Relaxed structures: Mn2HgCd

A uniaxial stress strained Mn2HgCd along [111]. Positive strain is tensile. The atoms and the rest of the lattice relaxed, so that the only stress is the imposed one.

Mn2HgCd (Fm-3m), spin-polarized, relaxed in PBE (VASP):
{"group": "Fm-3m", "cell": {"a": 6.586}, "sites": [["Cd", "4b", 0, 0, 0.5], ["Hg", "4a", 0, 0, 0], ["Mn", "8c", 0.25, 0.25, 0.25]]}

Mn2HgCd (Fm-3m), -2.4% uniaxial strain along [111], spin-polarized, relaxed in PBE (VASP):
{"group": "R-3m", "cell": {"a": 4.676, "c": 11.134}, "sites": [["Cd", "3b", 0, 0, 0.5], ["Hg", "3a", 0, 0, 0], ["Mn", "6c", 0, 0, 0.25]]}

Mn2HgCd (Fm-3m), -1.2% uniaxial strain along [111], spin-polarized, relaxed in PBE (VASP):
{"group": "R-3m", "cell": {"a": 4.667, "c": 11.271}, "sites": [["Cd", "3b", 0, 0, 0.5], ["Hg", "3a", 0, 0, 0], ["Mn", "6c", 0, 0, 0.25]]}

Mn2HgCd (Fm-3m), +1.2% uniaxial strain along [111], spin-polarized, relaxed in PBE (VASP):
{"group": "R-3m", "cell": {"a": 4.648, "c": 11.545}, "sites": [["Cd", "3b", 0, 0, 0.5], ["Hg", "3a", 0, 0, 0], ["Mn", "6c", 0, 0, 0.2501]]}

Mn2HgCd (Fm-3m), +2.4% uniaxial strain along [111], spin-polarized, relaxed in PBE (VASP):
{"group": "R-3m", "cell": {"a": 4.638, "c": 11.682}, "sites": [["Cd", "3b", 0, 0, 0.5], ["Hg", "3a", 0, 0, 0], ["Mn", "6c", 0, 0, 0.2502]]}

Mn2HgCd (Fm-3m), +2.4% uniaxial strain along [111], other dimensions held, spin-polarized, relaxed in PBE (VASP):
{"group": "R-3m", "cell": {"a": 4.657, "c": 11.682}, "sites": [["Cd", "3b", 0, 0, 0.5], ["Hg", "3a", 0, 0, 0], ["Mn", "6c", 0, 0, 0.2502]]}
